CrAsSe3 (C2/m)

This crystal was derived from NiAsSe3 (C2/m; itself made from NiPS3 by substitution) by replacing Ni by Cr.

Method
rev-vdW-DF2: plane-wave DFT (VASP), gave the structure
LAK: meta-GGA DFT (VASP), at the rev-vdW-DF2 geometry
HSE06: hybrid DFT (VASP), at the rev-vdW-DF2 geometry

Computing times, on virtual CPUs of a shared server
Method | k-points | One run
rev-vdW-DF2 (VASP) | 6×6×6 | 2.9 min on 16 CPUs
LAK (VASP) | 6×6×6 | 13 min on 12 CPUs
HSE06 (VASP) | 3×3×3 | 24 min on 16 CPUs
One run is the wall time to compute the 10-atom cell from scratch, at fixed geometry with those k-points, plus any analysis of its bands, orbitals and charges, which differs between methods.

A machine-learned potential finds that this structure, once disturbed, distorts and gains at least 36 meV per atom. The density of states is a broadened average over interpolated bands, and can be 20% or more from the value at the Fermi level itself. Bulk CrAsSe3 was computed with parallel spins. At its relaxed geometry under rev-vdW-DF2, one antiparallel start ends about 175 meV per magnetic atom higher, and no other order was tried.

Properties
Method | Formation energy (eV/atom) | Spin moment per atom (μB) | Volume per atom (Å³) | Density of states within 0.4 eV of E_F (states/eV per atom)
rev-vdW-DF2 | −0.243 | 0.53 | 22.60 | 0.32
LAK | n/a | 0.44 | n/a | 0.23
HSE06 | n/a | 0.40 | n/a | n/a

It has no band gap in rev-vdW-DF2, and the states at the Fermi level are mainly Se p.

Structure
data_CrAsSe3
_symmetry_space_group_name_H-M 'C2/m'
_symmetry_Int_Tables_number 12
_cell_length_a 6.439
_cell_length_b 11.136
_cell_length_c 6.667
_cell_angle_alpha 90
_cell_angle_beta 109.03
_cell_angle_gamma 90
loop_
_atom_site_label
_atom_site_fract_x
_atom_site_fract_y
_atom_site_fract_z
Cr1 0 0.3326 0
As1 0.0684 0 0.1998
Se1 0.2788 0.1957 0.2459
Se2 0.6922 0 0.2473